Relaxed structures: HfZrN2

In HfZrN2, every Zr atom was replaced by Ti, Nb or Mo. Each began in the structure of HfZrN2, and the atoms and the lattice relaxed within its symmetry.

HfTiN2 (Pmmn), relaxed in PBEsol (GPAW):
{"group": "Pmmn", "origin": 2, "cell": {"a": 3.038, "b": 5.258, "c": 5.227}, "sites": [["Hf", "2b", 0.25, 0.75, 0.4139], ["N", "4e", 0.25, 0.503, 0.7604], ["Ti", "2a", 0.25, 0.25, 0.083]]}

HfNbN2 (Pmmn), relaxed in PBEsol (GPAW):
{"group": "Pmmn", "origin": 2, "cell": {"a": 3.034, "b": 5.451, "c": 5.269}, "sites": [["Hf", "2b", 0.25, 0.75, 0.4141], ["N", "4e", 0.25, 0.5019, 0.7559], ["Nb", "2a", 0.25, 0.25, 0.0831]]}

HfMoN2 (Pmmn), held on the lattice of HfZrN2, relaxed in PBEsol (GPAW):
{"group": "Pmmn", "origin": 2, "cell": {"a": 3.143, "b": 5.417, "c": 5.446}, "sites": [["Hf", "2b", 0.25, 0.75, 0.4096], ["Mo", "2a", 0.25, 0.25, 0.091], ["N", "4e", 0.25, 0.5017, 0.7625]]}
